Relaxed structures: Mo

The outermost plane of Mo on both faces of a (110) film of Mo was replaced by Fe, Nb or W. The film has 4 atoms in its cell. They relaxed, at the in-plane lattice that an earlier step gave it.

A (110) film of Mo, about 9 Å thick, with Nb for the outermost Mo, relaxed in PBE (GPAW):
4
Lattice="2.7349 0 0 -0.9116 2.5785 0 0 0 19.5309" pbc="T T F"
Nb 0.912 1.289 6.4
Mo 0 0 8.655
Mo 0.912 1.289 10.876
Nb 0 0 13.131
